Relaxed structures: CrTeO6

Hydrostatic pressure was applied to CrTeO6. The atoms and the lattice relaxed at each pressure.

CrTeO6 (P4mm), at 5 GPa, relaxed in PBEsol (VASP):
{"group": "P4mm", "cell": {"a": 5.12, "c": 3.809}, "sites": [["Cr", "1a", 0, 0, 0.0796], ["O", "1a", 0, 0, 0.4902], ["O", "1b", 0.5, 0.5, 0.4971], ["O", "4d", 0.2401, 0.2401, 0.9836], ["Te", "1b", 0.5, 0.5, 0.9987]]}

CrTeO6 (P4mm), at 10 GPa, relaxed in PBEsol (VASP):
{"group": "P4mm", "cell": {"a": 5.081, "c": 3.767}, "sites": [["Cr", "1a", 0, 0, 0.0805], ["O", "1a", 0, 0, 0.4951], ["O", "1b", 0.5, 0.5, 0.4959], ["O", "4d", 0.2401, 0.2401, 0.9828], ["Te", "1b", 0.5, 0.5, 0.9974]]}

CrTeO6 (P4mm), at 20 GPa, relaxed in PBEsol (VASP):
{"group": "P4mm", "cell": {"a": 5.015, "c": 3.702}, "sites": [["Cr", "1a", 0, 0, 0.0827], ["O", "1a", 0, 0, 0.5032], ["O", "1b", 0.5, 0.5, 0.4937], ["O", "4d", 0.2399, 0.2399, 0.9814], ["Te", "1b", 0.5, 0.5, 0.995]]}
